Relaxed structures: B5N4P

Biaxial strain was applied to B5N4P in the (0001) plane. Positive strain is tensile. Indices refer to the conventional cell of the ordered crystal (R3m). The atoms and the rest of the lattice relaxed, so that the only stress is the imposed one.

B5N4P (R3m), -1.5% biaxial strain in the (0001) plane, relaxed in PBE (VASP):
{"group": "R3m", "cell": {"a": 2.641, "c": 34.005}, "sites": [["B", "3a", 0, 0, 0.1994], ["B", "3a", 0, 0, 0.4104], ["B", "3a", 0, 0, 0.5941], ["B", "3a", 0, 0, 0.8049], ["B", "3a", 0, 0, 0.9879], ["N", "3a", 0, 0, 0.1533], ["N", "3a", 0, 0, 0.548], ["N", "3a", 0, 0, 0.7585], ["N", "3a", 0, 0, 0.9425], ["P", "3a", 0, 0, 0.351]]}

B5N4P (R3m), -3% biaxial strain in the (0001) plane, relaxed in PBE (VASP):
{"group": "R3m", "cell": {"a": 2.601, "c": 34.134}, "sites": [["B", "3a", 0, 0, 0.0124], ["B", "3a", 0, 0, 0.195], ["B", "3a", 0, 0, 0.406], ["B", "3a", 0, 0, 0.5895], ["B", "3a", 0, 0, 0.8006], ["N", "3a", 0, 0, 0.0576], ["N", "3a", 0, 0, 0.2414], ["N", "3a", 0, 0, 0.452], ["N", "3a", 0, 0, 0.8466], ["P", "3a", 0, 0, 0.6488]]}

B5N4P (R3m), -4.5% biaxial strain in the (0001) plane, relaxed in PBE (VASP):
{"group": "R3m", "cell": {"a": 2.561, "c": 34.491}, "sites": [["B", "3a", 0, 0, 0.0137], ["B", "3a", 0, 0, 0.1947], ["B", "3a", 0, 0, 0.4067], ["B", "3a", 0, 0, 0.5886], ["B", "3a", 0, 0, 0.8007], ["N", "3a", 0, 0, 0.0583], ["N", "3a", 0, 0, 0.2407], ["N", "3a", 0, 0, 0.4523], ["N", "3a", 0, 0, 0.8464], ["P", "3a", 0, 0, 0.6478]]}

B5N4P (R3m), -4.5% biaxial strain in the (0001) plane, other dimensions held, relaxed in PBE (VASP):
{"group": "R3m", "cell": {"a": 2.561, "c": 33.618}, "sites": [["B", "3a", 0, 0, 0.0128], ["B", "3a", 0, 0, 0.195], ["B", "3a", 0, 0, 0.4062], ["B", "3a", 0, 0, 0.5894], ["B", "3a", 0, 0, 0.8006], ["N", "3a", 0, 0, 0.0578], ["N", "3a", 0, 0, 0.2413], ["N", "3a", 0, 0, 0.4522], ["N", "3a", 0, 0, 0.8466], ["P", "3a", 0, 0, 0.6481]]}
